In3Ga2As2Sb3 (Cm)

The starting structure is that of InSb (F-43m), with 2/5 of the Sb replaced by As and 2/5 of the In replaced by Ga in one ordered arrangement.

How was it computed?
The geometry is from PBEsol (VASP, 450 eV cutoff) under symmetry constraints. Values from the machine-learned potential SevenNet-l3i5 follow a separate relaxation.

Computing times, on virtual CPUs of a shared server
Method | k-points | One run
PBEsol (VASP) | 6×6×6 | 3.2 min on 4 CPUs
SevenNet-l3i5 | n/a | under 1 s on 1 CPU
One run is the wall time to compute the 10-atom cell from scratch, at fixed geometry with those k-points, plus any analysis of its bands, orbitals and charges, which differs between methods.

Where are the atoms?
Monoclinic, Cm (No. 8), with a = 14.528 Å, b = 4.366 Å, c = 10.697 Å, β = 119.8°
Ga 2a (0.7881, 0, 0.1741), 2a (0.1969, 0, 0.8083)
As 2a (0.6135, 0, 0.6793), 2a (0.2041, 0, 0.0444)
In 2a (0.0088, 0, 0.0038), 2a (0.6013, 0, 0.4247), 2a (0.4089, 0, 0.5930)
Sb 2a (0.7956, 0, 0.4262), 2a (0.3910, 0, 0.8423), 2a (0.9918, 0, 0.2539)

In has 1 As at 2.64 to 2.65 and 3 Sb at 2.78 to 2.81 Å.

What is known of its stability?
At 0 K, SevenNet-l3i5 finds no imaginary vibration in a supercell of 80 atoms.

What does the calculation predict?
Method | Formation energy (eV/atom) | Volume per atom (Å³) | Bulk modulus (GPa)
PBEsol | −0.113 | 29.43 | n/a
SevenNet-l3i5 | −0.168 | 30.97 | 42

It has no band gap in PBEsol.